Relaxed structures: TaWAu

The outermost plane of Au on both faces of a (100) film of TaWAu was replaced by Cu, Ag or Pt. The film has 15 atoms in its cell. They relaxed, at the in-plane lattice that an earlier step gave it.

A (100) film of TaWAu, about 8 Å thick, relaxed in PBEsol:
15
Lattice="3.2896 0 0 0 9.2097 0 0 0 19.5792" pbc="T T F"
Au 0 3.67 6.327
Ta 0 7.209 6.601
W 0 0.667 6.791
Ta 1.645 2.371 8.041
Au 1.645 5.346 7.951
W 1.645 8.42 8.258
W 0 0.797 9.79
Au 0 3.838 9.79
Ta 0 6.731 9.79
W 1.645 8.42 11.321
Ta 1.645 2.371 11.539
Au 1.645 5.346 11.628
W 0 0.667 12.788
Ta 0 7.209 12.978
Au 0 3.67 13.252

A (100) film of TaWAu, about 8 Å thick, relaxed in r2SCAN:
15
Lattice="3.2896 0 0 0 9.2097 0 0 0 19.5792" pbc="T T F"
Au 0 3.664 6.272
Ta 0 7.231 6.547
W 0 0.668 6.751
Au 1.645 5.352 7.924
Ta 1.645 2.361 8.014
W 1.645 8.417 8.247
W 0 0.793 9.79
Au 0 3.829 9.79
Ta 0 6.724 9.79
W 1.645 8.417 11.332
Ta 1.645 2.361 11.565
Au 1.645 5.352 11.655
W 0 0.668 12.828
Ta 0 7.231 13.032
Au 0 3.664 13.308

A (100) film of TaWAu, about 8 Å thick, with Cu for the outermost Au, relaxed in PBEsol:
15
Lattice="3.2896 0 0 0 9.2097 0 0 0 19.9246" pbc="T T F"
Cu 0 3.702 6.737
Ta 0 7.201 6.789
W 0 0.679 6.981
Au 1.645 5.305 8.059
Ta 1.645 2.377 8.234
W 1.645 8.415 8.437
W 0 0.797 9.962
Au 0 3.861 9.962
Ta 0 6.717 9.962
W 1.645 8.415 11.487
Ta 1.645 2.377 11.69
Au 1.645 5.305 11.866
W 0 0.679 12.944
Ta 0 7.201 13.135
Cu 0 3.702 13.188

A (100) film of TaWAu, about 8 Å thick, with Cu for the outermost Au, relaxed in r2SCAN:
15
Lattice="3.2896 0 0 0 9.2097 0 0 0 19.9246" pbc="T T F"
Cu 0 3.706 6.699
Ta 0 7.223 6.731
W 0 0.677 6.934
Au 1.645 5.311 8.027
Ta 1.645 2.366 8.211
W 1.645 8.409 8.424
W 0 0.788 9.962
Au 0 3.85 9.962
Ta 0 6.709 9.962
W 1.645 8.409 11.5
Ta 1.645 2.366 11.714
Au 1.645 5.311 11.898
W 0 0.677 12.991
Cu 0 3.706 13.225
Ta 0 7.223 13.194

A (100) film of TaWAu, about 8 Å thick, with Ag for the outermost Au, relaxed in PBEsol:
15
Lattice="3.2896 0 0 0 9.2097 0 0 0 19.9246" pbc="T T F"
Ag 0 3.753 6.421
Ta 0 7.2 6.787
W 0 0.666 6.969
Au 1.645 5.31 8.107
Ta 1.645 2.354 8.218
W 1.645 8.411 8.439
W 0 0.8 9.962
Au 0 3.832 9.962
Ta 0 6.712 9.962
W 1.645 8.411 11.486
Ta 1.645 2.354 11.706
Au 1.645 5.31 11.818
W 0 0.666 12.955
Ta 0 7.2 13.138
Ag 0 3.753 13.504

A (100) film of TaWAu, about 8 Å thick, with Ag for the outermost Au, relaxed in r2SCAN:
15
Lattice="3.2896 0 0 0 9.2097 0 0 0 19.9246" pbc="T T F"
Ag 0 3.759 6.352
Ta 0 7.222 6.734
W 0 0.669 6.926
Au 1.645 5.313 8.077
Ta 1.645 2.34 8.194
W 1.645 8.406 8.427
W 0 0.791 9.962
Au 0 3.822 9.962
Ta 0 6.702 9.962
W 1.645 8.406 11.497
Ta 1.645 2.34 11.73
Au 1.645 5.313 11.848
W 0 0.669 12.999
Ta 0 7.222 13.191
Ag 0 3.759 13.572

A (100) film of TaWAu, about 8 Å thick, with Pt for the outermost Au, relaxed in PBEsol:
15
Lattice="3.2896 0 0 0 9.2097 0 0 0 19.9246" pbc="T T F"
Pt 0 3.557 6.641
Ta 0 7.245 6.767
W 0 0.681 6.926
Au 1.645 5.352 8.085
Ta 1.645 2.394 8.224
W 1.645 8.43 8.431
W 0 0.805 9.962
Au 0 3.858 9.962
Ta 0 6.751 9.962
W 1.645 8.43 11.494
Ta 1.645 2.394 11.701
Au 1.645 5.352 11.839
W 0 0.681 12.999
Ta 0 7.245 13.157
Pt 0 3.557 13.284

A (100) film of TaWAu, about 8 Å thick, with Pt for the outermost Au, relaxed in r2SCAN:
15
Lattice="3.2896 0 0 0 9.2097 0 0 0 19.9246" pbc="T T F"
Pt 0 3.549 6.604
Ta 0 7.265 6.713
W 0 0.679 6.888
Au 1.645 5.362 8.059
Ta 1.645 2.387 8.201
W 1.645 8.424 8.419
W 0 0.803 9.962
Au 0 3.852 9.962
Ta 0 6.745 9.962
W 1.645 8.424 11.505
Ta 1.645 2.387 11.724
Au 1.645 5.362 11.866
W 0 0.679 13.036
Ta 0 7.265 13.211
Pt 0 3.549 13.321
